Relaxed structures: In6NAs5

One point defect at a time was put into In6NAs5: In-on-As antisite (site 5 of 5); As-on-In antisite (site 6 of 6). The perfect cell has 36 atoms. Its lattice was held, and the atoms relaxed.

In6NAs5 (P3m1), relaxed in PBEsol (our DFT code):
{"group": "P3m1", "cell": {"a": 4.181, "c": 20.566}, "sites": [["As", "1a", 0, 0, 0.5083], ["As", "1a", 0, 0, 0.986], ["As", "1b", "1/3", "2/3", 0.1601], ["As", "1b", "1/3", "2/3", 0.6819], ["As", "1c", "2/3", "1/3", 0.3342], ["In", "1a", 0, 0, 0.1129], ["In", "1a", 0, 0, 0.636], ["In", "1b", "1/3", "2/3", 0.2874], ["In", "1b", "1/3", "2/3", 0.8101], ["In", "1c", "2/3", "1/3", 0.4617], ["In", "1c", "2/3", "1/3", 0.9381], ["N", "1c", "2/3", "1/3", 0.8332]]}

In6NAs5 (P3m1), relaxed in SOGGA (VASP):
{"group": "P3m1", "cell": {"a": 4.166, "c": 20.514}, "sites": [["As", "1a", 0, 0, 0.014], ["As", "1a", 0, 0, 0.4915], ["As", "1b", "1/3", "2/3", 0.6656], ["As", "1c", "2/3", "1/3", 0.3179], ["As", "1c", "2/3", "1/3", 0.8399], ["In", "1a", 0, 0, 0.364], ["In", "1a", 0, 0, 0.8871], ["In", "1b", "1/3", "2/3", 0.0621], ["In", "1b", "1/3", "2/3", 0.5382], ["In", "1c", "2/3", "1/3", 0.1897], ["In", "1c", "2/3", "1/3", 0.7126], ["N", "1b", "1/3", "2/3", 0.1673]]}

A neutral In-on-As antisite (site 5 of 5) in In6NAs5 (P3m1), 36-atom cell, relaxed in r2SCAN (our DFT code):
{"group": "P31m", "cell": {"a": 7.274, "c": 20.61}, "sites": [["As", "1a", 0, 0, 0.3187], ["As", "2b", "1/3", "2/3", 0.3189], ["As", "2b", "1/3", "2/3", 0.8405], ["As", "3c", 0, 0.329, 0.4898], ["As", "3c", 0, 0.3364, 0.0187], ["As", "3c", 0, 0.6602, 0.6613], ["In", "1a", 0, 0, 0.1922], ["In", "1a", 0, 0, 0.6997], ["In", "1a", 0, 0, 0.8294], ["In", "2b", "1/3", "2/3", 0.1919], ["In", "2b", "1/3", "2/3", 0.7107], ["In", "3c", 0, 0.3328, 0.3631], ["In", "3c", 0, 0.3365, 0.8931], ["In", "3c", 0, 0.6611, 0.5347], ["In", "3c", 0, 0.6695, 0.0652], ["N", "3c", 0, 0.6674, 0.1694]]}

A neutral In-on-As antisite (site 5 of 5) in In6NAs5 (P3m1), 36-atom cell, relaxed in PBEsol (our DFT code):
{"group": "P31m", "cell": {"a": 7.241, "c": 20.566}, "sites": [["As", "1a", 0, 0, 0.3185], ["As", "2b", "1/3", "2/3", 0.3187], ["As", "2b", "1/3", "2/3", 0.8406], ["As", "3c", 0, 0.3284, 0.4896], ["As", "3c", 0, 0.3366, 0.0185], ["As", "3c", 0, 0.6598, 0.6614], ["In", "1a", 0, 0, 0.1918], ["In", "1a", 0, 0, 0.6993], ["In", "1a", 0, 0, 0.8287], ["In", "2b", "1/3", "2/3", 0.1915], ["In", "2b", "1/3", "2/3", 0.7113], ["In", "3c", 0, 0.3329, 0.3631], ["In", "3c", 0, 0.3352, 0.8931], ["In", "3c", 0, 0.6605, 0.5348], ["In", "3c", 0, 0.67, 0.0655], ["N", "3c", 0, 0.6671, 0.1698]]}

A neutral In-on-As antisite (site 5 of 5) in In6NAs5 (P3m1), 36-atom cell, relaxed in SOGGA (VASP):
{"group": "P31m", "cell": {"a": 7.216, "c": 20.514}, "sites": [["As", "1a", 0, 0, 0.3182], ["As", "2b", "1/3", "2/3", 0.3185], ["As", "2b", "1/3", "2/3", 0.8409], ["As", "3c", 0, 0.3279, 0.4895], ["As", "3c", 0, 0.3366, 0.0186], ["As", "3c", 0, 0.6588, 0.6613], ["In", "1a", 0, 0, 0.1916], ["In", "1a", 0, 0, 0.6982], ["In", "1a", 0, 0, 0.8276], ["In", "2b", "1/3", "2/3", 0.1913], ["In", "2b", "1/3", "2/3", 0.7118], ["In", "3c", 0, 0.3328, 0.363], ["In", "3c", 0, 0.3337, 0.8932], ["In", "3c", 0, 0.6599, 0.5348], ["In", "3c", 0, 0.67, 0.0658], ["N", "3c", 0, 0.667, 0.1703]]}

A neutral As-on-In antisite (site 6 of 6) in In6NAs5 (P3m1), 36-atom cell, relaxed in r2SCAN (our DFT code):
{"group": "P31m", "cell": {"a": 7.274, "c": 20.61}, "sites": [["As", "1a", 0, 0, 0.015], ["As", "1a", 0, 0, 0.4922], ["As", "1a", 0, 0, 0.8869], ["As", "2b", "1/3", "2/3", 0.0146], ["As", "2b", "1/3", "2/3", 0.4917], ["As", "3c", 0, 0.3357, 0.6657], ["As", "3c", 0, 0.6671, 0.3186], ["As", "3c", 0, 0.6752, 0.8398], ["In", "1a", 0, 0, 0.3638], ["In", "2b", "1/3", "2/3", 0.3633], ["In", "2b", "1/3", "2/3", 0.8889], ["In", "3c", 0, 0.3338, 0.5372], ["In", "3c", 0, 0.3343, 0.0626], ["In", "3c", 0, 0.6621, 0.1901], ["In", "3c", 0, 0.6698, 0.711], ["N", "3c", 0, 0.3385, 0.1667]]}

A neutral As-on-In antisite (site 6 of 6) in In6NAs5 (P3m1), 36-atom cell, relaxed in PBEsol (our DFT code):
{"group": "P31m", "cell": {"a": 7.241, "c": 20.566}, "sites": [["As", "1a", 0, 0, 0.0124], ["As", "1a", 0, 0, 0.4921], ["As", "1a", 0, 0, 0.8868], ["As", "2b", "1/3", "2/3", 0.0151], ["As", "2b", "1/3", "2/3", 0.4915], ["As", "3c", 0, 0.3362, 0.6657], ["As", "3c", 0, 0.6669, 0.3182], ["As", "3c", 0, 0.6743, 0.8402], ["In", "1a", 0, 0, 0.3639], ["In", "2b", "1/3", "2/3", 0.3633], ["In", "2b", "1/3", "2/3", 0.8896], ["In", "3c", 0, 0.333, 0.0627], ["In", "3c", 0, 0.3338, 0.5374], ["In", "3c", 0, 0.6669, 0.1896], ["In", "3c", 0, 0.6704, 0.7114], ["N", "3c", 0, 0.3344, 0.1668]]}

A neutral As-on-In antisite (site 6 of 6) in In6NAs5 (P3m1), 36-atom cell, relaxed in SOGGA (VASP):
{"group": "P31m", "cell": {"a": 7.216, "c": 20.514}, "sites": [["As", "1a", 0, 0, 0.0125], ["As", "1a", 0, 0, 0.492], ["As", "1a", 0, 0, 0.8868], ["As", "2b", "1/3", "2/3", 0.0152], ["As", "2b", "1/3", "2/3", 0.4913], ["As", "3c", 0, 0.3362, 0.6656], ["As", "3c", 0, 0.667, 0.318], ["As", "3c", 0, 0.6744, 0.8401], ["In", "1a", 0, 0, 0.3639], ["In", "2b", "1/3", "2/3", 0.3633], ["In", "2b", "1/3", "2/3", 0.8896], ["In", "3c", 0, 0.3329, 0.0629], ["In", "3c", 0, 0.3338, 0.5374], ["In", "3c", 0, 0.6669, 0.1894], ["In", "3c", 0, 0.6704, 0.7115], ["N", "3c", 0, 0.3349, 0.1672]]}
